Relaxed structures: MgTi4InC2

In MgTi4InC2, one Mg atom in 4 was replaced by Au or Pb. All runs used one cell of 32 atoms, in which the atoms and the lattice relaxed.

MgTi4InC2 (P-6m2), relaxed in PBEsol (VASP):
{"group": "P-6m2", "cell": {"a": 3.09, "c": 14.448}, "sites": [["C", "2i", "2/3", "1/3", 0.2561], ["In", "1d", "1/3", "2/3", 0.5], ["Mg", "1a", 0, 0, 0], ["Ti", "2g", 0, 0, 0.3329], ["Ti", "2h", "1/3", "2/3", 0.1793]]}

MgTi4InC2 (P-6m2), relaxed in BEEF-vdW (VASP):
{"group": "P-6m2", "cell": {"a": 3.125, "c": 14.6}, "sites": [["C", "2i", "2/3", "1/3", 0.2551], ["In", "1d", "1/3", "2/3", 0.5], ["Mg", "1a", 0, 0, 0], ["Ti", "2g", 0, 0, 0.3316], ["Ti", "2h", "1/3", "2/3", 0.1782]]}

Au substituting for Mg in MgTi4InC2 (P-6m2), 1 in 4, relaxed in r2SCAN (VASP):
{"group": "P-6m2", "cell": {"a": 6.201, "c": 14.418}, "sites": [["Au", "1a", 0, 0, 0], ["C", "2h", "1/3", "2/3", 0.2524], ["C", "6n", 0.3325, 0.1662, 0.2536], ["In", "1f", "2/3", "1/3", 0.5], ["In", "3k", 0.1668, 0.3335, 0.5], ["Mg", "3j", 0.5023, 0.0046, 0], ["Ti", "2g", 0, 0, 0.3315], ["Ti", "2i", "2/3", "1/3", 0.1772], ["Ti", "6n", 0.002, 0.501, 0.3309], ["Ti", "6n", 0.165, 0.3299, 0.1738]]}

Au substituting for Mg in MgTi4InC2 (P-6m2), 1 in 4, relaxed in PBEsol (VASP):
{"group": "P-6m2", "cell": {"a": 6.153, "c": 14.313}, "sites": [["Au", "1a", 0, 0, 0], ["C", "2h", "1/3", "2/3", 0.2522], ["C", "6n", 0.3325, 0.1662, 0.2538], ["In", "1f", "2/3", "1/3", 0.5], ["In", "3k", 0.1668, 0.3335, 0.5], ["Mg", "3j", 0.5021, 0.0043, 0], ["Ti", "2g", 0, 0, 0.3318], ["Ti", "2i", "2/3", "1/3", 0.1777], ["Ti", "6n", 0.0021, 0.501, 0.331], ["Ti", "6n", 0.1646, 0.3292, 0.1743]]}

Au substituting for Mg in MgTi4InC2 (P-6m2), 1 in 4, relaxed in BEEF-vdW (VASP):
{"group": "P-6m2", "cell": {"a": 6.227, "c": 14.505}, "sites": [["Au", "1a", 0, 0, 0], ["C", "2h", "1/3", "2/3", 0.2525], ["C", "6n", 0.3325, 0.1663, 0.2534], ["In", "1f", "2/3", "1/3", 0.5], ["In", "3k", 0.1667, 0.3334, 0.5], ["Mg", "3j", 0.5023, 0.0046, 0], ["Ti", "2g", 0, 0, 0.3308], ["Ti", "2i", "2/3", "1/3", 0.1773], ["Ti", "6n", 0.0015, 0.5008, 0.3303], ["Ti", "6n", 0.1654, 0.3307, 0.1746]]}

Pb substituting for Mg in MgTi4InC2 (P-6m2), 1 in 4, relaxed in r2SCAN (VASP):
{"group": "P-6m2", "cell": {"a": 6.245, "c": 14.391}, "sites": [["C", "2h", "1/3", "2/3", 0.2545], ["C", "6n", 0.3325, 0.1663, 0.2531], ["In", "1f", "2/3", "1/3", 0.5], ["In", "3k", 0.1665, 0.3329, 0.5], ["Mg", "3j", 0.5005, 0.0011, 0], ["Pb", "1a", 0, 0, 0], ["Ti", "2g", 0, 0, 0.3304], ["Ti", "2i", "2/3", "1/3", 0.1769], ["Ti", "6n", 0.0004, 0.5002, 0.3312], ["Ti", "6n", 0.1683, 0.3365, 0.1755]]}

Pb substituting for Mg in MgTi4InC2 (P-6m2), 1 in 4, relaxed in PBEsol (VASP):
{"group": "P-6m2", "cell": {"a": 6.197, "c": 14.277}, "sites": [["C", "2h", "1/3", "2/3", 0.2542], ["C", "6n", 0.3327, 0.1663, 0.2532], ["In", "1f", "2/3", "1/3", 0.5], ["In", "3k", 0.1665, 0.3331, 0.5], ["Mg", "3j", 0.5005, 0.0011, 0], ["Pb", "1a", 0, 0, 0], ["Ti", "2g", 0, 0, 0.3307], ["Ti", "2i", "2/3", "1/3", 0.1771], ["Ti", "6n", 0.0005, 0.5002, 0.3312], ["Ti", "6n", 0.1678, 0.3355, 0.1757]]}

Pb substituting for Mg in MgTi4InC2 (P-6m2), 1 in 4, relaxed in BEEF-vdW (VASP):
{"group": "P-6m2", "cell": {"a": 6.27, "c": 14.455}, "sites": [["C", "2h", "1/3", "2/3", 0.2541], ["C", "6n", 0.3327, 0.1663, 0.2525], ["In", "1f", "2/3", "1/3", 0.5], ["In", "3k", 0.1665, 0.333, 0.5], ["Mg", "3j", 0.5003, 0.0007, 0], ["Pb", "1a", 0, 0, 0], ["Ti", "2g", 0, 0, 0.3295], ["Ti", "2i", "2/3", "1/3", 0.1764], ["Ti", "6n", 0.0001, 0.5, 0.3303], ["Ti", "6n", 0.1683, 0.3367, 0.1756]]}
